Relaxed structures: HfWTi2Si4

In HfWTi2Si4, every Ti atom was replaced by V, Zr or Ta. Each began in the structure of HfWTi2Si4, and the atoms and the lattice relaxed within its symmetry.

HfWTi2Si4 (Pm), relaxed in LDA (SIESTA):
{"group": "Pm", "cell": {"a": 4.967, "b": 3.673, "c": 6.401, "beta": 91.1}, "sites": [["Hf", "1b", 0.3673, 0.5, 0.3236], ["Si", "1a", 0.1389, 0, 0.5545], ["Si", "1a", 0.3591, 0, 0.0321], ["Si", "1b", 0.6526, 0.5, 0.9515], ["Si", "1b", 0.8551, 0.5, 0.4608], ["Ti", "1a", 0.6298, 0, 0.6761], ["Ti", "1a", 0.8697, 0, 0.1763], ["W", "1b", 0.1274, 0.5, 0.8251]]}

HfWV2Si4 (Pm), relaxed in LDA (SIESTA):
{"group": "Pm", "cell": {"a": 4.816, "b": 3.863, "c": 6.012, "beta": 91.33}, "sites": [["Hf", "1b", 0.3565, 0.5, 0.3224], ["Si", "1a", 0.137, 0, 0.5629], ["Si", "1a", 0.3543, 0, 0.0239], ["Si", "1b", 0.6603, 0.5, 0.9485], ["Si", "1b", 0.85, 0.5, 0.4642], ["V", "1a", 0.6376, 0, 0.6763], ["V", "1a", 0.8612, 0, 0.1793], ["W", "1b", 0.1431, 0.5, 0.8226]]}

HfWZr2Si4 (Pm), relaxed in LDA (SIESTA):
{"group": "Pm", "cell": {"a": 5.111, "b": 3.744, "c": 6.652, "beta": 91.05}, "sites": [["Hf", "1b", 0.3742, 0.5, 0.3232], ["Si", "1a", 0.1405, 0, 0.5543], ["Si", "1a", 0.354, 0, 0.0325], ["Si", "1b", 0.6402, 0.5, 0.9528], ["Si", "1b", 0.8669, 0.5, 0.4618], ["W", "1b", 0.1233, 0.5, 0.824], ["Zr", "1a", 0.6298, 0, 0.6759], ["Zr", "1a", 0.8711, 0, 0.1754]]}

HfWTa2Si4 (Pm), relaxed in LDA (SIESTA):
{"group": "Pm", "cell": {"a": 4.91, "b": 3.934, "c": 6.183, "beta": 91.37}, "sites": [["Hf", "1b", 0.3639, 0.5, 0.3229], ["Si", "1a", 0.1405, 0, 0.5647], ["Si", "1a", 0.3446, 0, 0.0239], ["Si", "1b", 0.6485, 0.5, 0.95], ["Si", "1b", 0.8635, 0.5, 0.4639], ["Ta", "1a", 0.6379, 0, 0.6754], ["Ta", "1a", 0.861, 0, 0.1784], ["W", "1b", 0.14, 0.5, 0.8208]]}

HfWZr2Si4 (Pm), held on the lattice of HfWTi2Si4, relaxed in PBEsol (VASP):
{"group": "Pm", "cell": {"a": 4.993, "b": 3.703, "c": 6.437, "beta": 91.2}, "sites": [["Hf", "1b", 0.3724, 0.5, 0.3242], ["Si", "1a", 0.139, 0, 0.5531], ["Si", "1a", 0.357, 0, 0.033], ["Si", "1b", 0.6381, 0.5, 0.9534], ["Si", "1b", 0.8671, 0.5, 0.4621], ["W", "1b", 0.1241, 0.5, 0.8251], ["Zr", "1a", 0.6303, 0, 0.675], ["Zr", "1a", 0.8719, 0, 0.1743]]}

HfWZr2Si4 (Pm), held on the lattice of HfWTi2Si4, relaxed in LDA (SIESTA):
{"group": "Pm", "cell": {"a": 4.967, "b": 3.674, "c": 6.4, "beta": 91.1}, "sites": [["Hf", "1b", 0.3727, 0.5, 0.3242], ["Si", "1a", 0.1396, 0, 0.553], ["Si", "1a", 0.3566, 0, 0.0338], ["Si", "1b", 0.6388, 0.5, 0.9534], ["Si", "1b", 0.8664, 0.5, 0.4613], ["W", "1b", 0.1242, 0.5, 0.8252], ["Zr", "1a", 0.6299, 0, 0.6749], ["Zr", "1a", 0.872, 0, 0.1742]]}
